Relaxed structures: In3PAsSb

One point defect at a time was put into In3PAsSb: P-on-As antisite; P interstitial; In interstitial. The perfect cell has 24 atoms. Its lattice was held, and the atoms relaxed.

In3PAsSb (P-4m2), relaxed in r2SCAN+rVV10:
{"group": "P-4m2", "cell": {"a": 4.36, "c": 18.457}, "sites": [["As", "2e", 0, 0, 0.3434], ["In", "2g", 0, 0.5, 0.0762], ["In", "2g", 0, 0.5, 0.4244], ["In", "2g", 0, 0.5, 0.7378], ["P", "1a", 0, 0, 0], ["P", "1c", 0.5, 0.5, 0.5], ["Sb", "2f", 0.5, 0.5, 0.1693]]}

A neutral P-on-As antisite in In3PAsSb (P-4m2), 24-atom cell, relaxed in r2SCAN:
24
Lattice="-4.3793 4.3793 0 -4.3793 -4.3793 0 0 -4.3793 18.5391" pbc="T T T"
In -4.379 -2.179 1.405
In -4.379 2.179 1.405
Sb -6.569 -2.19 3.137
Sb -2.19 -2.19 3.137
In -6.578 0 4.869
In -2.18 0 4.869
As -4.379 -4.379 6.397
As -4.379 0 6.371
In -4.379 -2.177 7.895
In -4.379 2.177 7.895
P -6.569 -2.19 9.305
P -2.19 -2.19 9.305
In -6.534 -4.379 10.713
In -2.225 -4.379 10.713
P -4.379 -4.379 12.164
As -4.379 0 12.181
In -4.379 -6.518 13.637
In -4.379 -2.241 13.637
Sb -6.569 -2.19 15.367
Sb -2.19 -2.19 15.367
In -6.585 -4.379 17.099
In -2.173 -4.379 17.099
P -4.379 -4.379 18.507
P 0 -4.379 18.536

A neutral P-on-As antisite in In3PAsSb (P-4m2), 24-atom cell, relaxed in PBEsol:
24
Lattice="-4.3585 4.3585 0 -4.3585 -4.3585 0 0 -4.3585 18.48" pbc="T T T"
In -4.359 -2.168 1.394
In -4.359 2.168 1.394
Sb -6.538 -2.179 3.124
Sb -2.179 -2.179 3.124
In -6.548 0 4.854
In -2.169 0 4.854
As -4.359 0 6.349
As -4.359 -4.359 6.377
In -4.359 -2.165 7.873
In -4.359 2.165 7.873
P -6.538 -2.179 9.277
P -2.179 -2.179 9.277
In -6.502 -4.359 10.679
In -2.215 -4.359 10.679
P -4.359 -4.359 12.126
As -4.359 0 12.144
In -4.359 -6.484 13.592
In -4.359 -2.233 13.592
Sb -6.538 -2.179 15.32
Sb -2.179 -2.179 15.32
In -6.555 -4.359 17.048
In -2.162 -4.359 17.048
P -4.359 -4.358 18.445
P 0 -4.359 18.478

A neutral P-on-As antisite in In3PAsSb (P-4m2), 24-atom cell, relaxed in r2SCAN+rVV10:
24
Lattice="-4.3599 4.3599 0 -4.3599 -4.3599 0 0 -4.3599 18.4568" pbc="T T T"
P 0 0 -0.001
In -4.36 -2.168 1.398
In -4.36 2.168 1.398
Sb -6.54 -2.18 3.124
Sb -2.18 -2.18 3.124
In -6.55 0 4.849
In -2.169 0 4.849
As -4.36 0 6.342
As -4.36 -4.36 6.37
In -4.36 -2.166 7.86
In -4.36 2.166 7.86
P -6.54 -2.18 9.263
P -2.18 -2.18 9.263
In -6.505 -4.36 10.665
In -2.214 -4.36 10.665
P -4.36 -4.36 12.109
As -4.36 0 12.126
In -4.36 -6.488 13.575
In -4.36 -2.231 13.575
Sb -6.54 -2.18 15.299
Sb -2.18 -2.18 15.299
In -6.557 -4.36 17.024
In -2.163 -4.36 17.024
P -4.36 -4.36 18.423

A neutral P interstitial in In3PAsSb (P-4m2), 24-atom cell, relaxed in r2SCAN:
{"group": "C2", "cell": {"a": 37.592, "b": 6.193, "c": 6.193, "beta": 99.48}, "sites": [["As", "4c", 0.1718, 0.4965, 0.6735], ["As", "4c", 0.1745, 0.9992, 0.1828], ["In", "4c", 0.0409, 0.2575, 0.7291], ["In", "4c", 0.0417, 0.7332, 0.2966], ["In", "4c", 0.1321, 0.2403, 0.385], ["In", "4c", 0.1345, 0.7374, 0.9128], ["In", "4c", 0.2126, 0.2447, 0.9565], ["In", "4c", 0.2132, 0.7432, 0.4702], ["P", "2b", 0, 0.5279, 0.5], ["P", "4c", 0.0161, 0.09, 0.1587], ["P", "4c", 0.2492, 0.4942, 0.2476], ["Sb", "4c", 0.0845, 0.4771, 0.0771], ["Sb", "4c", 0.0899, 0.9728, 0.598]]}

A neutral P interstitial in In3PAsSb (P-4m2), 24-atom cell, relaxed in PBEsol:
{"group": "C2", "cell": {"a": 37.471, "b": 6.164, "c": 6.164, "beta": 99.47}, "sites": [["As", "4c", 0.1716, 0.498, 0.1742], ["As", "4c", 0.1739, 0.9995, 0.6805], ["In", "4c", 0.0402, 0.7396, 0.7814], ["In", "4c", 0.0407, 0.2527, 0.2119], ["In", "4c", 0.132, 0.2414, 0.8868], ["In", "4c", 0.1335, 0.7305, 0.4179], ["In", "4c", 0.2126, 0.2433, 0.4547], ["In", "4c", 0.213, 0.7444, 0.969], ["P", "2a", 0, 0.5369, 0], ["P", "4c", 0.0171, 0.1091, 0.6591], ["P", "4c", 0.2489, 0.493, 0.7479], ["Sb", "4c", 0.0827, 0.4667, 0.5748], ["Sb", "4c", 0.09, 0.9635, 0.0917]]}

A neutral P interstitial in In3PAsSb (P-4m2), 24-atom cell, relaxed in r2SCAN+rVV10:
{"group": "C2", "cell": {"a": 37.425, "b": 6.166, "c": 6.166, "beta": 99.48}, "sites": [["As", "4c", 0.1716, 0.4975, 0.6736], ["As", "4c", 0.1745, 0.0009, 0.1836], ["In", "4c", 0.041, 0.2556, 0.7228], ["In", "4c", 0.0412, 0.7342, 0.2899], ["In", "4c", 0.1319, 0.2404, 0.3866], ["In", "4c", 0.1345, 0.7363, 0.9164], ["In", "4c", 0.2126, 0.2448, 0.9551], ["In", "4c", 0.2132, 0.7436, 0.4705], ["P", "2b", 0, 0.5313, 0.5], ["P", "4c", 0.0164, 0.0959, 0.159], ["P", "4c", 0.249, 0.494, 0.2473], ["Sb", "4c", 0.0841, 0.4737, 0.0753], ["Sb", "4c", 0.09, 0.9674, 0.5967]]}

A neutral In interstitial in In3PAsSb (P-4m2), 24-atom cell, relaxed in r2SCAN:
25
Lattice="-4.3793 4.3793 0 -4.3793 -4.3793 0 0 -4.3793 18.5391" pbc="T T T"
In -4.384 -2.135 0.685
In -4.384 -4.891 2.437
In -4.384 0.62 2.437
Sb -6.275 -2.135 3.035
Sb -2.493 -2.135 3.035
In -6.574 0.054 4.927
In -2.194 0.054 4.927
As -4.384 -4.357 6.4
As -4.384 0.087 6.4
In -4.384 -2.135 7.857
In -4.384 2.244 7.918
P -6.562 -2.135 9.246
P -2.206 -2.135 9.246
In -6.574 -4.325 10.617
In -2.194 -4.325 10.617
As -4.384 -4.319 12.081
As -4.384 0.049 12.081
In -4.384 -6.515 13.539
In -4.384 -2.135 13.568
Sb -6.588 -2.135 15.25
Sb -2.18 -2.135 15.25
In -6.574 -4.325 16.947
In -2.194 -4.325 16.947
P -4.384 -4.181 18.339
P -4.384 -0.089 18.339

A neutral In interstitial in In3PAsSb (P-4m2), 24-atom cell, relaxed in PBEsol:
25
Lattice="-4.3585 4.3585 0 -4.3585 -4.3585 0 0 -4.3585 18.48" pbc="T T T"
In -4.363 -2.125 0.629
In -4.363 -4.876 2.46
In -4.363 0.625 2.46
Sb -6.197 -2.125 3.015
Sb -2.53 -2.125 3.015
In -6.543 0.054 4.897
In -2.184 0.054 4.897
As -4.363 -4.34 6.369
As -4.363 0.089 6.369
In -4.363 -2.125 7.822
In -4.363 2.233 7.89
P -6.53 -2.125 9.211
P -2.197 -2.125 9.211
In -6.543 -4.304 10.579
In -2.184 -4.304 10.579
As -4.363 -4.295 12.045
As -4.363 0.045 12.045
In -4.363 -6.484 13.494
In -4.363 -2.125 13.539
Sb -6.563 -2.125 15.21
Sb -2.163 -2.125 15.21
In -6.542 -4.304 16.905
In -2.184 -4.304 16.905
P -4.363 -4.127 18.297
P -4.363 -0.123 18.297

A neutral In interstitial in In3PAsSb (P-4m2), 24-atom cell, relaxed in r2SCAN+rVV10:
25
Lattice="-4.3599 4.3599 0 -4.3599 -4.3599 0 0 -4.3599 18.4568" pbc="T T T"
In -4.365 -2.126 0.656
In -4.365 -4.867 2.445
In -4.365 0.615 2.445
Sb -6.236 -2.126 3.012
Sb -2.494 -2.126 3.012
In -6.545 0.054 4.898
In -2.185 0.054 4.898
As -4.365 -4.339 6.367
As -4.365 0.087 6.367
In -4.365 -2.126 7.817
In -4.365 2.234 7.881
P -6.533 -2.126 9.203
P -2.196 -2.126 9.203
In -6.545 -4.306 10.569
In -2.185 -4.306 10.569
As -4.365 -4.296 12.028
As -4.365 0.044 12.028
In -4.365 -6.486 13.471
In -4.365 -2.126 13.518
Sb -6.566 -2.126 15.185
Sb -2.163 -2.126 15.185
In -6.545 -4.306 16.879
In -2.185 -4.306 16.879
P -4.365 -4.138 18.267
P -4.365 -0.114 18.267
